Relaxed structures: RuAl

Biaxial strain was applied to RuAl in the (001) plane. Positive strain is tensile. The atoms and the rest of the lattice relaxed, so that the only stress is the imposed one.

RuAl (Pm-3m), -2.4% biaxial strain in the (001) plane, relaxed in r2SCAN (VASP):
{"group": "P4/mmm", "cell": {"a": 2.91, "c": 3.05}, "sites": [["Al", "1a", 0, 0, 0], ["Ru", "1d", 0.5, 0.5, 0.5]]}

RuAl (Pm-3m), -2.4% biaxial strain in the (001) plane, relaxed in revTPSS (VASP):
{"group": "P4/mmm", "cell": {"a": 2.908, "c": 3.05}, "sites": [["Al", "1a", 0, 0, 0], ["Ru", "1d", 0.5, 0.5, 0.5]]}

RuAl (Pm-3m), -2.4% biaxial strain in the (001) plane, relaxed in PBE (CP2K):
{"group": "P4/mmm", "cell": {"a": 2.937, "c": 3.078}, "sites": [["Al", "1a", 0, 0, 0], ["Ru", "1d", 0.5, 0.5, 0.5]]}

RuAl (Pm-3m), -1.2% biaxial strain in the (001) plane, relaxed in r2SCAN (VASP):
{"group": "P4/mmm", "cell": {"a": 2.946, "c": 3.015}, "sites": [["Al", "1a", 0, 0, 0], ["Ru", "1d", 0.5, 0.5, 0.5]]}

RuAl (Pm-3m), -1.2% biaxial strain in the (001) plane, relaxed in revTPSS (VASP):
{"group": "P4/mmm", "cell": {"a": 2.944, "c": 3.014}, "sites": [["Al", "1a", 0, 0, 0], ["Ru", "1d", 0.5, 0.5, 0.5]]}

RuAl (Pm-3m), -1.2% biaxial strain in the (001) plane, relaxed in PBE (CP2K):
{"group": "P4/mmm", "cell": {"a": 2.973, "c": 3.043}, "sites": [["Al", "1a", 0, 0, 0], ["Ru", "1d", 0.5, 0.5, 0.5]]}

RuAl (Pm-3m), +1.2% biaxial strain in the (001) plane, relaxed in r2SCAN (VASP):
{"group": "P4/mmm", "cell": {"a": 3.018, "c": 2.951}, "sites": [["Al", "1a", 0, 0, 0], ["Ru", "1d", 0.5, 0.5, 0.5]]}

RuAl (Pm-3m), +1.2% biaxial strain in the (001) plane, relaxed in revTPSS (VASP):
{"group": "P4/mmm", "cell": {"a": 3.016, "c": 2.948}, "sites": [["Al", "1a", 0, 0, 0], ["Ru", "1d", 0.5, 0.5, 0.5]]}

RuAl (Pm-3m), +1.2% biaxial strain in the (001) plane, relaxed in PBE (CP2K):
{"group": "P4/mmm", "cell": {"a": 3.045, "c": 2.978}, "sites": [["Al", "1a", 0, 0, 0], ["Ru", "1d", 0.5, 0.5, 0.5]]}

RuAl (Pm-3m), +2.4% biaxial strain in the (001) plane, relaxed in r2SCAN (VASP):
{"group": "P4/mmm", "cell": {"a": 3.054, "c": 2.922}, "sites": [["Al", "1a", 0, 0, 0], ["Ru", "1d", 0.5, 0.5, 0.5]]}

RuAl (Pm-3m), +2.4% biaxial strain in the (001) plane, relaxed in PBE (GPAW):
{"group": "P4/mmm", "cell": {"a": 3.08, "c": 2.946}, "sites": [["Al", "1a", 0, 0, 0], ["Ru", "1d", 0.5, 0.5, 0.5]]}

RuAl (Pm-3m), +2.4% biaxial strain in the (001) plane, relaxed in revTPSS (VASP):
{"group": "P4/mmm", "cell": {"a": 3.051, "c": 2.918}, "sites": [["Al", "1a", 0, 0, 0], ["Ru", "1d", 0.5, 0.5, 0.5]]}

RuAl (Pm-3m), +2.4% biaxial strain in the (001) plane, other dimensions held, relaxed in r2SCAN (VASP):
{"group": "P4/mmm", "cell": {"a": 3.054, "c": 2.982}, "sites": [["Al", "1a", 0, 0, 0], ["Ru", "1d", 0.5, 0.5, 0.5]]}

RuAl (Pm-3m), +2.4% biaxial strain in the (001) plane, other dimensions held, relaxed in revTPSS (VASP):
{"group": "P4/mmm", "cell": {"a": 3.051, "c": 2.98}, "sites": [["Al", "1a", 0, 0, 0], ["Ru", "1d", 0.5, 0.5, 0.5]]}

RuAl (Pm-3m), +2.4% biaxial strain in the (001) plane, other dimensions held, relaxed in PBE (CP2K):
{"group": "P4/mmm", "cell": {"a": 3.081, "c": 3.009}, "sites": [["Al", "1a", 0, 0, 0], ["Ru", "1d", 0.5, 0.5, 0.5]]}
